Relaxed structures: Re3O4

Hydrostatic pressure was applied to Re3O4. The atoms and the lattice relaxed at each pressure.

Re3O4 (R-3m), unstable to distortion according to a learned potential, relaxed in PBEsol (VASP):
{"group": "R-3m", "cell": {"a": 5.171, "c": 18.728}, "sites": [["O", "6c", 0, 0, 0.2567], ["O", "18h", 0.0185, 0.5092, 0.2541], ["Re", "3b", 0, 0, 0.5], ["Re", "6c", 0, 0, 0.1509], ["Re", "9e", 0, 0.5, 0]]}

Re3O4 (R-3m), at 3 GPa, relaxed in PBEsol (VASP):
{"group": "R-3m", "cell": {"a": 5.152, "c": 18.696}, "sites": [["O", "6c", 0, 0, 0.2567], ["O", "18h", 0.0182, 0.5091, 0.2541], ["Re", "3b", 0, 0, 0.5], ["Re", "6c", 0, 0, 0.151], ["Re", "9e", 0, 0.5, 0]]}

Re3O4 (R-3m), at 6 GPa, relaxed in PBEsol (VASP):
{"group": "R-3m", "cell": {"a": 5.134, "c": 18.667}, "sites": [["O", "6c", 0, 0, 0.2566], ["O", "18h", 0.0178, 0.5089, 0.254], ["Re", "3b", 0, 0, 0.5], ["Re", "6c", 0, 0, 0.151], ["Re", "9e", 0, 0.5, 0]]}

Re3O4 (R-3m), at 9 GPa, relaxed in PBEsol (VASP):
{"group": "R-3m", "cell": {"a": 5.117, "c": 18.64}, "sites": [["O", "6c", 0, 0, 0.2435], ["O", "18h", 0.0175, 0.5088, 0.754], ["Re", "3a", 0, 0, 0], ["Re", "6c", 0, 0, 0.3489], ["Re", "9d", 0, 0.5, 0.5]]}
